Cubic TaNi4Zn from first principles

TaNi4Zn was built from TaFe4Zn (F-43m) by replacing Fe by Ni.

The geometry is from PBEsol (VASP, 450 eV cutoff) under symmetry constraints. Single-point runs followed with the hybrid HSE06 (our DFT code) and the hybrid HISS (our DFT code). Values from the machine-learned potential MACE-MPA-0 follow a separate relaxation.

Computing times, on virtual CPUs of a shared AMD EPYC server
Method | k-points | One run
PBEsol (VASP) | 11×11×11 | not given
mBEEF (VASP) | 11×11×11 | not given
r2SCAN (our DFT code) | 11×11×11 | 34 s on 1 CPU
HSE06 (our DFT code) | 10×10×10 | 2.1 min on 8 CPUs
HISS (our DFT code) | 10×10×10 | 87 s on 8 CPUs
MACE-MPA-0 | n/a | under 1 s on 1 CPU
PBEsol+DMFT (w2dynamics) | 8×8×8 | not given
One run is the wall time to compute the 6-atom cell from scratch, at fixed geometry with those k-points, plus any analysis of its bands, orbitals and charges, which differs between methods. DMFT's k-points and times are for primitive cells, which can have fewer atoms, and one run covers its bands and all the iterations of its loop.

The properties listed below are for a state with no moment on Ni. HSE06 tends to make a metal's bands too wide and its moments too large, so a GGA is often nearer to measurement. HISS tends to make a metal's bands too wide and its moments too large, so a GGA is often nearer to measurement. HISS is a doubly range-separated hybrid on PBE, with exact exchange only at middle range. The density of states is a broadened average over interpolated bands, and can be 20% or more from the value at the Fermi level itself.

Property | Method and value
Formation energy (eV/atom) | PBEsol gives −0.249, MACE-MPA-0 gives −0.236
Volume per atom (Å³) | PBEsol gives 11.89, MACE-MPA-0 gives 12.33
Bulk modulus (GPa) | MACE-MPA-0 gives 206
Density of states within 0.4 eV of E_F (states/eV per atom) | PBEsol gives 0.79, HSE06 gives 0.55, HISS gives 0.51
Shear modulus (GPa) | MACE-MPA-0 gives 90
Debye temperature from elasticity (K) | MACE-MPA-0 gives 416

It has no band gap in PBEsol, and the states at the Fermi level are mainly Ni d. It has none in HSE06 or HISS either. Dynamical mean-field theory (PBEsol+DMFT in w2dynamics; U = 8.5 eV and J = 0.93 eV on Ni d) describes the paramagnet at 600 K. Such results depend on U and J. The paramagnet is a Fermi liquid. It has a mass enhancement of 1.3 and no large unscreened d moment.

At 0 K, PBEsol in our DFT code finds a vibration that is very soft or unstable.

The crystal is cubic (F-43m). Its primitive cell in fractional coordinates:
a, b, c = 4.656, 4.656, 4.656 Å; α, β, γ = 60°, 60°, 60°
Ni 0.3752 0.8744 0.3752
Ni 0.3752 0.3752 0.8744
Ni 0.3752 0.3752 0.3752
Ni 0.8744 0.3752 0.3752
Zn 0.75 0.75 0.75
Ta 0 0 0